Relaxed structures: V2MoTe6

In V2MoTe6, every V atom was replaced by Ti, Cr, Fe or Ni. Each began in the structure of V2MoTe6, and the atoms and the lattice relaxed within its symmetry.

V2MoTe6 (C2/m), relaxed in r2SCAN+rVV10:
{"group": "C2/m", "cell": {"a": 17.271, "b": 3.558, "c": 8.025, "beta": 112.48}, "sites": [["Mo", "2a", 0, 0, 0], ["Te", "4i", 0.0067, 0.5, 0.7423], ["Te", "4i", 0.169, 0, 0.0639], ["Te", "4i", 0.179, 0, 0.5543], ["V", "4i", 0.144, 0.5, 0.2782]]}

Ti2MoTe6 (C2/m), spin-polarized, unstable to distortion according to a learned potential, relaxed in rVV10:
{"group": "C2/m", "cell": {"a": 17.642, "b": 3.716, "c": 8.186, "beta": 110.77}, "sites": [["Mo", "2a", 0, 0, 0], ["Te", "4i", 0.0037, 0.5, 0.7464], ["Te", "4i", 0.1671, 0, 0.5809], ["Te", "4i", 0.168, 0, 0.076], ["Ti", "4i", 0.1598, 0.5, 0.3199]]}

Cr2MoTe6 (C2/m), spin-polarized, unstable to distortion according to a learned potential, relaxed in rVV10 (doubtful):
{"group": "C2/m", "cell": {"a": 17.079, "b": 3.716, "c": 8.021, "beta": 109.7}, "sites": [["Cr", "4i", 0.1535, 0.5, 0.3059], ["Mo", "2a", 0, 0, 0], ["Te", "4i", 0.0077, 0.5, 0.7444], ["Te", "4i", 0.1713, 0, 0.0809], ["Te", "4i", 0.1724, 0, 0.5653]]}

Fe2MoTe6 (C2/m), unstable to distortion according to a learned potential, relaxed in rVV10:
{"group": "C2/m", "cell": {"a": 14.738, "b": 3.72, "c": 8.643, "beta": 110.0}, "sites": [["Fe", "4i", 0.1518, 0.5, 0.2991], ["Mo", "2a", 0, 0, 0], ["Te", "4i", 0.0291, 0.5, 0.7791], ["Te", "4i", 0.1588, 0, 0.5152], ["Te", "4i", 0.1976, 0, 0.1327]]}

Ni2MoTe6 (C2/m), spin-polarized, not the ground state, unstable to distortion according to a learned potential, relaxed in rVV10:
{"group": "C2/m", "cell": {"a": 13.607, "b": 3.808, "c": 8.994, "beta": 99.97}, "sites": [["Mo", "2a", 0, 0, 0], ["Ni", "4i", 0.1703, 0.5, 0.3327], ["Te", "4i", 0.026, 0.5, 0.7844], ["Te", "4i", 0.1467, 0, 0.5169], ["Te", "4i", 0.1977, 0, 0.1394]]}

Cr2MoTe6 (C2/m), held on the lattice of V2MoTe6, spin-polarized, relaxed in r2SCAN+rVV10 (doubtful):
{"group": "C2/m", "cell": {"a": 17.272, "b": 3.557, "c": 8.027, "beta": 112.48}, "sites": [["Cr", "4i", 0.1586, 0.5, 0.3134], ["Mo", "2a", 0, 0, 0], ["Te", "4i", 0.0026, 0.5, 0.7419], ["Te", "4i", 0.1696, 0, 0.0783], ["Te", "4i", 0.1717, 0, 0.5749]]}

Cr2MoTe6 (C2/m), held on the lattice of V2MoTe6, spin-polarized, relaxed in rVV10 (doubtful):
{"group": "C2/m", "cell": {"a": 17.438, "b": 3.606, "c": 8.081, "beta": 112.07}, "sites": [["Cr", "4i", 0.153, 0.5, 0.3024], ["Mo", "2a", 0, 0, 0], ["Te", "4i", 0.0041, 0.5, 0.7395], ["Te", "4i", 0.1694, 0, 0.0755], ["Te", "4i", 0.1742, 0, 0.5691]]}
